Relaxed structures: In2Ga3P2Sb3

One point defect at a time was put into In2Ga3P2Sb3: P vacancy (next to 3 Ga and 1 In); Ga-on-In antisite (next to 2 P and 2 Sb). The perfect cell has 30 atoms. Its lattice was held, and the atoms relaxed.

In2Ga3P2Sb3 (Cm), relaxed in r2SCAN+D3(BJ)+SOC:
{"group": "Cm", "cell": {"a": 14.056, "b": 4.243, "c": 10.324, "beta": 119.16}, "sites": [["Ga", "2a", 0.3091, 0.5, 0.2062], ["Ga", "2a", 0.3979, 0, 0.5726], ["Ga", "2a", 0.4883, 0.5, 0.9897], ["In", "2a", 0.0842, 0.5, 0.3936], ["In", "2a", 0.218, 0, 0.8382], ["P", "2a", 0.3167, 0.5, 0.9816], ["P", "2a", 0.3864, 0, 0.3367], ["Sb", "2a", 0.0993, 0.5, 0.1337], ["Sb", "2a", 0.2075, 0, 0.5613], ["Sb", "2a", 0.4925, 0.5, 0.7362]]}

A neutral P vacancy (next to 3 Ga and 1 In) in In2Ga3P2Sb3 (Cm), 30-atom cell, relaxed in r2SCAN:
29
Lattice="-7.0648 6.3961 -0.0348 7.0648 6.3961 0.0348 5.0933 0 -9.042" pbc="T T T"
Ga -1.881 6.396 -9.062
Ga 5.143 4.288 -9.023
Ga 5.143 8.505 -9.023
P 0.545 6.396 -8.912
P 7.507 4.197 -8.815
P 7.507 8.595 -8.815
In 8.168 6.396 -7.586
In 1.091 4.293 -7.479
In 1.091 8.499 -7.479
Sb 3.831 4.175 -6.704
Sb -3.241 6.396 -6.744
Sb 3.831 8.618 -6.704
Ga 4.203 6.396 -5.308
Ga 4.44 2.062 -5.143
Sb 6.837 6.396 -5.069
Ga 4.44 10.73 -5.143
Sb 0.033 4.625 -4.878
Sb 0.033 8.167 -4.878
In 0.725 2.183 -3.604
In 0.725 10.609 -3.604
P 3.242 2.042 -3.079
In 2.22 6.396 -3.123
P 3.242 10.751 -3.079
Ga 3.538 4.133 -1.898
Ga -3.274 6.396 -1.919
Ga 3.538 8.659 -1.898
Sb -0.521 6.396 -1.479
Sb -0.872 2.12 -1.28
Sb -0.872 10.672 -1.28

A neutral P vacancy (next to 3 Ga and 1 In) in In2Ga3P2Sb3 (Cm), 30-atom cell, relaxed in PBEsol:
29
Lattice="-7.0391 6.3687 -0.0262 7.0391 6.3687 0.0262 5.0855 0 -8.9999" pbc="T T T"
Ga 5.141 4.287 -8.997
Ga -1.849 6.369 -9.018
Ga 5.141 8.45 -8.997
P 0.562 6.369 -8.874
P 7.493 4.177 -8.755
P 7.493 8.561 -8.755
In 8.145 6.369 -7.538
In 1.086 4.285 -7.427
In 1.086 8.453 -7.427
Sb 3.828 4.171 -6.692
Sb -3.217 6.369 -6.708
Sb 3.828 8.566 -6.692
Ga 4.11 6.369 -5.226
Ga 4.429 2.069 -5.133
Sb 6.77 6.369 -5.056
Ga 4.429 10.669 -5.133
Sb 0.045 4.674 -4.824
Sb 0.045 8.063 -4.824
In 0.719 2.179 -3.603
In 0.719 10.558 -3.603
P 3.231 2.047 -3.072
In 2.284 6.369 -3.091
P 3.231 10.69 -3.072
Ga 3.54 4.113 -1.863
Ga -3.258 6.369 -1.926
Ga 3.54 8.624 -1.863
Sb -0.499 6.369 -1.551
Sb -0.866 2.113 -1.277
Sb -0.866 10.624 -1.277

A neutral P vacancy (next to 3 Ga and 1 In) in In2Ga3P2Sb3 (Cm), 30-atom cell, relaxed in r2SCAN+D3(BJ)+SOC:
29
Lattice="-7.0277 6.3641 -0.0313 7.0277 6.3641 0.0313 5.0707 0 -8.9926" pbc="T T T"
Ga 5.117 4.264 -8.974
Ga -1.864 6.364 -9.012
Ga 5.117 8.464 -8.974
P 0.551 6.364 -8.864
P 7.472 4.173 -8.768
P 7.472 8.555 -8.768
In 8.127 6.364 -7.549
In 1.091 4.272 -7.436
In 1.091 8.456 -7.436
Sb 3.816 4.159 -6.664
Sb -3.222 6.364 -6.707
Sb 3.816 8.569 -6.664
Ga 4.167 6.364 -5.251
Ga 4.421 2.053 -5.118
Ga 4.421 10.675 -5.118
Sb 6.798 6.364 -5.045
Sb 0.037 4.615 -4.847
Sb 0.037 8.113 -4.847
In 0.723 2.174 -3.588
In 0.723 10.554 -3.588
P 3.229 2.033 -3.063
In 2.22 6.364 -3.091
P 3.229 10.695 -3.063
Ga 3.518 4.119 -1.894
Ga -3.252 6.364 -1.912
Ga 3.518 8.609 -1.894
Sb -0.515 6.364 -1.478
Sb -0.871 2.108 -1.276
Sb -0.871 10.62 -1.276

A neutral Ga-on-In antisite (next to 2 P and 2 Sb) in In2Ga3P2Sb3 (Cm), 30-atom cell, relaxed in r2SCAN:
30
Lattice="-7.0648 6.3961 -0.0348 7.0648 6.3961 0.0348 5.0933 0 -9.042" pbc="T T T"
Ga -1.825 6.373 -8.979
Ga 5.189 4.264 -8.935
Ga 5.239 8.551 -8.945
P 7.581 4.264 -8.838
P 0.568 6.284 -8.826
P 7.633 8.64 -8.791
Ga 1.177 4.264 -7.597
In 1.183 8.498 -7.579
In 8.248 6.426 -7.545
Sb 3.726 4.264 -6.69
Sb -3.206 6.399 -6.698
Sb 3.858 8.525 -6.663
Ga 4.319 2.148 -5.177
Sb -0.016 4.264 -5.208
Ga 4.319 6.381 -5.177
Ga 4.396 10.66 -5.194
Sb 6.961 6.371 -5.055
Sb -0.104 8.553 -5.09
In 0.799 2.139 -3.612
In 0.799 6.389 -3.612
In 0.841 10.66 -3.562
P 3.297 2.117 -3.024
P 3.297 6.411 -3.024
P 3.358 10.66 -3.047
Ga 3.722 4.264 -1.842
Ga -3.299 6.377 -1.848
Ga 3.766 8.547 -1.813
Sb -0.684 2.125 -1.223
Sb -0.684 6.403 -1.223
Sb -0.726 10.66 -1.225

A neutral Ga-on-In antisite (next to 2 P and 2 Sb) in In2Ga3P2Sb3 (Cm), 30-atom cell, relaxed in PBEsol:
30
Lattice="-7.0391 6.3687 -0.0262 7.0391 6.3687 0.0262 5.0855 0 -8.9999" pbc="T T T"
Ga 5.189 4.246 -8.886
Ga -1.8 6.347 -8.926
Ga 5.239 8.513 -8.899
P 7.567 4.246 -8.8
P 0.58 6.259 -8.781
P 7.619 8.601 -8.755
Ga 1.186 4.246 -7.567
In 1.192 8.462 -7.552
In 8.231 6.399 -7.525
Sb 3.721 4.246 -6.66
Sb -3.184 6.373 -6.661
Sb 3.855 8.488 -6.634
Sb -0.014 4.246 -5.189
Ga 4.383 10.614 -5.161
Ga 4.305 2.14 -5.145
Ga 4.305 6.352 -5.145
Sb -0.1 8.518 -5.073
Sb 6.94 6.342 -5.047
In 0.803 2.13 -3.585
In 0.803 6.362 -3.585
In 0.849 10.614 -3.532
P 3.287 2.108 -3.005
P 3.287 6.383 -3.005
P 3.351 10.614 -3.027
Ga 3.702 4.246 -1.846
Ga -3.292 6.353 -1.841
Ga 3.747 8.508 -1.815
Sb -0.688 2.116 -1.217
Sb -0.688 6.376 -1.217
Sb -0.73 10.614 -1.22

A neutral Ga-on-In antisite (next to 2 P and 2 Sb) in In2Ga3P2Sb3 (Cm), 30-atom cell, relaxed in r2SCAN+D3(BJ)+SOC:
30
Lattice="-7.0277 6.3641 -0.0313 7.0277 6.3641 0.0313 5.0707 0 -8.9926" pbc="T T T"
Ga 5.165 4.243 -8.882
Ga -1.812 6.342 -8.925
Ga 5.216 8.508 -8.894
P 7.545 4.243 -8.792
P 0.57 6.252 -8.778
P 7.598 8.597 -8.746
Ga 1.176 4.243 -7.559
In 8.208 6.394 -7.51
In 1.181 8.455 -7.542
Sb 3.707 4.243 -6.651
Sb -3.188 6.367 -6.657
Sb 3.84 8.482 -6.625
Sb -0.012 4.243 -5.182
Ga 4.376 10.607 -5.165
Ga 4.297 2.137 -5.147
Ga 4.297 6.348 -5.147
Sb -0.101 8.51 -5.064
Sb 6.927 6.34 -5.033
In 0.797 2.129 -3.59
In 0.797 6.357 -3.59
In 0.842 10.607 -3.54
P 3.283 2.107 -3.005
P 3.283 6.379 -3.005
P 3.346 10.607 -3.028
Ga 3.703 4.243 -1.836
Ga -3.281 6.346 -1.838
Ga 3.747 8.503 -1.807
Sb -0.683 2.114 -1.215
Sb -0.683 6.371 -1.215
Sb -0.724 10.607 -1.218
